Crystal record: Zn10STe9 (Cm)

The starting structure is that of Zn5SSe4 (R3m), with Se replaced by Te and half of the S replaced by Te in one ordered arrangement.

Method
r2SCAN: meta-GGA DFT (our DFT code), gave the structure
PBEsol: plane-wave DFT (our DFT code), relaxed for itself
MACE-MPA-0: machine-learned potential, relaxed for itself
HSE06: hybrid DFT (our DFT code), relaxed for itself

Computing times, on virtual CPUs of a shared AMD EPYC server
Method | k-points | One run
r2SCAN (our DFT code) | 5×3×5 | 2.9 min on 2 CPUs
r2SCAN (VASP) | 5×3×5 | not given
PBEsol (our DFT code) | 5×3×5 | 2 min on 2 CPUs
mBJ (VASP) | 5×3×5 | not given
HSE06 (our DFT code) | 3×2×3 | 81 s on 4 CPUs
DD-r2SCANH (our DFT code) | 3×2×3 | 97 s on 6 CPUs
HSE06 (VASP) | 3×2×3 | not given
MACE-MPA-0 | n/a | under 1 s on 1 CPU
One run is the wall time to compute the 20-atom cell from scratch, at fixed geometry with those k-points, plus any analysis of its bands, orbitals and charges, which differs between methods. One run of DD-r2SCANH (our DFT code) leaves out the run for its permittivity. Semilocal runs correct the energies, forces and stresses of HSE06 (our DFT code) and HSE06 (VASP) for a coarse k-mesh, and a single run's time leaves them out.

The formation energy's elemental references include the S8 molecule.

Properties
Method | Formation energy (eV/atom) | Bulk modulus (GPa) | Shear modulus (GPa)
r2SCAN | −0.584 | n/a | n/a
PBEsol | −0.421 | 52 | 25
MACE-MPA-0 | −0.511 | 46 | 21
HSE06 | −0.633 | n/a | n/a

Stability
At 0 K, PBEsol finds no imaginary vibration at the zone centre.

Structure
The crystal is monoclinic (Cm). Its primitive cell in extended XYZ format, in Å:
20
Lattice="0 4.2831 0 -0.5297 0 7.3784 17.4712 -2.1415 -0.0156" pbc="T T T"
S 2.353 2.142 3.878
Zn 0.01 0 0.011
Zn 3.255 2.142 1.65
Zn 6.77 0 2.928
Zn 10.445 0 0.712
Zn 13.89 2.142 2.227
Zn -0.006 2.142 3.696
Zn 2.984 0 4.998
Zn 6.392 2.142 6.624
Zn 10.152 2.142 4.43
Zn 13.613 0 5.874
Te 2.616 0 0.186
Te 5.913 2.142 1.676
Te 9.383 0 3.12
Te 13.088 0 0.91
Te 16.537 2.142 2.433
Te 5.617 0 5.291
Te 9.048 2.142 6.815
Te 12.779 2.142 4.606
Te 16.236 0 6.037